Hexagonal Ir2SnPb from first principles

Ir2SnPb was derived from IrSn (P63/mmc) by replacing 50% of the Sn by Pb in an ordered pattern.

Method
The geometry is from r2SCAN (VASP, 450 eV cutoff) under symmetry constraints. Single-point runs followed with the hybrid HSE06 (VASP). Values from PBEsol (VASP) and the machine-learned potential PET-OMat-S follow a separate relaxation.

Computing times, on virtual CPUs of a shared AMD EPYC server
Method | k-points | One run
r2SCAN (VASP) | 10×10×6 | not given
r2SCAN (GPAW) | 10×10×6 | 1.7 min on 6 CPUs
PBEsol (VASP) | 10×10×6 | not given
MS2 (GPAW) | 10×10×6 | 4 min on 2 CPUs
SCAN+rVV10 (VASP) | 10×10×6 | not given
HSE06 (VASP) | 10×10×6 | not given
PET-OMat-S | n/a | under 1 s on 1 CPU
One run is the wall time to compute the 4-atom cell from scratch, at fixed geometry with those k-points, plus any analysis of its bands, orbitals and charges, which differs between methods. HSE06 (VASP) takes its exact exchange from every second k-point along each axis.

HSE06 tends to make a metal's bands too wide and its moments too large, so a GGA is often nearer to measurement. The density of states is a broadened average over interpolated bands, and can be 20% or more from the value at the Fermi level itself.

Structure
Hexagonal, P-6m2 (No. 187), with a = 4.059 Å, c = 5.690 Å
Sn 1c (1/3, 2/3, 0)
Pb 1f (2/3, 1/3, 1/2)
Ir 2g (0, 0, 0.241)

Properties
Property | r2SCAN | HSE06 | PBEsol | PET-OMat-S
Formation energy (eV/atom) | −0.041 | n/a | 0.031 | 0.029
Volume per atom (Å³) | 20.29 | n/a | 19.96 | 20.81
Bulk modulus (GPa) | n/a | n/a | n/a | 132
Density of states within 0.4 eV of E_F (states/eV per atom) | 0.44 | 0.32 | 0.50 | n/a

It has no band gap in r2SCAN, and the states at the Fermi level are mainly Ir d. It has none in HSE06 either.

Stability
At 0 K, PET-OMat-S finds no imaginary vibration in a supercell of 32 atoms.